Computed properties of La2RuGaO6 (I4/m)

This crystal was modelled from La2RuAlO6 (I4/m; itself made from LaAlO3 by substitution) by replacing Al by Ga.

Method
We optimised the atoms and lattice with plane-wave PBEsol in VASP, keeping the symmetry. For comparison we relaxed it with the machine-learned potential MACE-MPA-0 and r2SCAN (VASP).

Computing times, on virtual CPUs of a shared server
Method | k-points | One run
PBEsol (VASP) | 7×7×7 | 3.2 min on 4 CPUs
r2SCAN (VASP) | 7×7×7 | 3.3 min on 8 CPUs
MACE-MPA-0 | n/a | under 1 s on 1 CPU
One run is the wall time to compute the 10-atom cell from scratch, at fixed geometry with those k-points, plus any analysis of its bands, orbitals and charges, which differs between methods.

A machine-learned potential finds that this structure, once disturbed, distorts and gains at least 24 meV per atom. The density of states is a broadened average over interpolated bands, and can be 20% or more from the value at the Fermi level itself. PBEsol often misses the gap of magnetic compounds like this one. The spins were started parallel, and another order may lie lower.

Structure
data_La2RuGaO6
_symmetry_space_group_name_H-M 'I4/m'
_symmetry_Int_Tables_number 87
_cell_length_a 5.476
_cell_length_b 5.476
_cell_length_c 7.932
_cell_angle_alpha 90
_cell_angle_beta 90
_cell_angle_gamma 90
loop_
_atom_site_label
_atom_site_fract_x
_atom_site_fract_y
_atom_site_fract_z
O1 0.1825 0.307 0
O2 0 0 0.2473
Ga1 0 0 0
Ru1 0 0 0.5
La1 0 0.5 0.25

Stability
At 0 K, MACE-MPA-0 finds it unstable, with imaginary vibration at the zone centre (down to 122i cm⁻¹).

Properties
Formation energy (eV/atom): PBEsol gives −2.479, MACE-MPA-0 gives −2.510
Spin moment per atom (μB): PBEsol gives 0.10, r2SCAN gives 0.10
Volume per atom (Å³): PBEsol gives 11.89, MACE-MPA-0 gives 12.40, r2SCAN gives 12.15
Density of states at E_F (states/eV per atom): PBEsol gives 0.46, r2SCAN gives 0.37

It has no band gap in PBEsol, and the states at the Fermi level are mainly Ru d and O p.